Relaxed structures: SiSn

In SiSn, one Si atom in 16 (3-fold site) was replaced by Al, Ge or As. All runs used one cell of 32 atoms, in which the atoms and the lattice relaxed.

SiSn (Ama2), relaxed in PBEsol:
{"group": "Ama2", "cell": {"a": 5.244, "b": 6.315, "c": 10.256}, "sites": [["Si", "4b", 0.25, 0.0277, 0.0865], ["Si", "4b", 0.25, 0.2381, 0.2844], ["Sn", "4b", 0.25, 0.0977, 0.5396], ["Sn", "4b", 0.25, 0.185, 0.8395]]}

Al substituting for Si (3-fold site) in SiSn (Ama2), 1 in 16, relaxed in PBEsol:
32
Lattice="-2.9882 -5.2663 -5.396 2.9882 -5.2663 5.396 -8.9638 0 5.3721" pbc="T T T"
Sn -1.959 -5.259 -3.388
Sn -1.523 -7.899 -2.323
Sn -1.54 -2.633 -2.288
Sn -4.82 -5.309 -2.155
Sn -3.73 -7.899 -0.102
Si -6.619 -5.288 -0.081
Si -0.648 -5.26 -0.115
Sn -3.713 -2.633 -0.068
Si -9.033 -5.269 -0.04
Si -0.395 -7.899 0.137
Si -3.053 -5.275 0.074
Si -0.491 -2.633 0.244
Si -6.426 -7.899 0.302
Si -6.414 -2.633 0.285
Sn 1.029 -5.273 2.008
Sn -4.965 -5.268 2.085
Al -1.66 -7.899 2.324
Si -7.761 -2.633 2.337
Si -1.771 -2.633 2.341
Si -7.726 -7.899 2.377
Sn -4.421 -7.899 3.137
Sn -7.866 -5.256 3.131
Sn -1.832 -5.223 3.241
Sn -4.474 -2.633 3.151
Sn -6.689 -7.899 5.191
Sn -6.763 -2.633 5.205
Si 2.34 -5.273 5.281
Si -3.631 -5.244 5.315
Si -6.045 -5.263 5.356
Si -0.065 -5.257 5.47
Sn -1.977 -5.265 7.481
Sn -4.877 -5.276 8.527

Ge substituting for Si (3-fold site) in SiSn (Ama2), 1 in 16, relaxed in PBEsol:
32
Lattice="-3.1123 -5.2661 -5.4695 3.1123 -5.2661 5.4695 -8.87 0 5.1959" pbc="T T T"
Sn -2.023 -5.256 -3.414
Sn -1.478 -7.899 -2.371
Sn -4.948 -5.299 -2.285
Sn -1.461 -2.633 -2.322
Si -9.072 -5.269 -0.294
Sn -3.79 -7.899 -0.247
Si -6.656 -5.268 -0.168
Sn -3.785 -2.633 -0.212
Si -3.073 -5.266 -0.15
Si -0.656 -5.264 -0.056
Si -0.498 -7.899 0.185
Si -0.507 -2.633 0.261
Sn -4.887 -5.264 1.93
Sn 1.09 -5.277 2.056
Si -7.608 -7.899 2.306
Si -7.608 -2.633 2.29
Ge -1.627 -7.899 2.408
Si -1.603 -2.633 2.432
Sn -4.402 -7.899 3.025
Sn -7.828 -5.265 3.011
Sn -4.327 -2.633 3.014
Sn -1.835 -5.233 3.185
Sn -6.683 -2.633 5.049
Sn -6.677 -7.899 5.085
Si -5.96 -5.263 5.176
Si -3.544 -5.265 5.301
Si 0.039 -5.267 5.32
Si 2.456 -5.268 5.414
Si -3.377 -7.899 5.596
Si -3.38 -2.633 5.613
Sn -1.774 -5.269 7.399
Sn -4.716 -5.267 8.481

As substituting for Si (3-fold site) in SiSn (Ama2), 1 in 16, relaxed in PBEsol:
32
Lattice="-3.1431 -5.2757 -5.4515 3.1431 -5.2757 5.4515 -8.8945 0 5.1429" pbc="T T T"
Sn -2.05 -5.257 -3.356
Sn -1.452 -7.914 -2.359
Sn -5.004 -5.326 -2.312
Sn -1.389 -2.638 -2.302
Sn -3.847 -7.914 -0.347
Si -9.114 -5.277 -0.302
Si -6.697 -5.259 -0.179
Si -3.084 -5.276 -0.209
Sn -3.803 -2.638 -0.246
Si -0.661 -5.288 -0.033
Si -0.511 -7.914 0.206
Si -0.474 -2.638 0.265
Sn -4.882 -5.28 1.886
Sn 1.093 -5.294 2.095
Si -7.61 -7.914 2.28
Si -7.576 -2.638 2.293
As -1.658 -7.914 2.396
Si -1.654 -2.638 2.368
Sn -4.457 -7.914 3.007
Sn -7.845 -5.28 2.983
Sn -4.371 -2.638 2.977
Sn -1.861 -5.225 3.139
Sn -6.684 -2.638 5.032
Sn -6.718 -7.914 5.067
Si -5.971 -5.275 5.149
Si 0.059 -5.276 5.243
Si -3.554 -5.292 5.273
Si 2.482 -5.264 5.418
Si -3.387 -2.638 5.549
Si -3.369 -7.914 5.556
Sn -1.739 -5.271 7.337
Sn -4.702 -5.271 8.434

As substituting for Si (3-fold site) in SiSn (Ama2), 1 in 16, relaxed in r2SCAN:
32
Lattice="-3.2308 -5.2823 -5.6042 3.2308 -5.2823 5.6042 -8.9192 0 5.1582" pbc="T T T"
Sn -2.093 -5.26 -3.515
Sn -1.451 -7.924 -2.458
Sn -1.397 -2.641 -2.391
Sn -5.018 -5.334 -2.328
Sn -3.918 -7.924 -0.458
Si -9.214 -5.283 -0.416
Sn -3.885 -2.641 -0.33
Si -6.777 -5.263 -0.227
Si -3.134 -5.286 -0.217
Si -0.696 -5.306 -0.035
Si -0.561 -7.924 0.192
Si -0.519 -2.641 0.252
Sn -4.895 -5.292 1.863
Sn 1.138 -5.304 2.089
Si -7.674 -7.924 2.241
Si -7.647 -2.641 2.266
Si -1.616 -2.641 2.428
As -1.626 -7.924 2.469
Sn -4.372 -7.924 3.046
Sn -7.844 -5.291 3.032
Sn -4.296 -2.641 2.992
Sn -1.787 -5.23 3.276
Sn -6.781 -7.924 4.995
Sn -6.742 -2.641 4.965
Si -5.983 -5.281 5.188
Si -3.547 -5.301 5.378
Si 0.097 -5.279 5.387
Si 2.535 -5.259 5.569
Si -3.377 -2.641 5.637
Si -3.36 -7.924 5.666
Sn -1.665 -5.273 7.467
Sn -4.613 -5.273 8.637
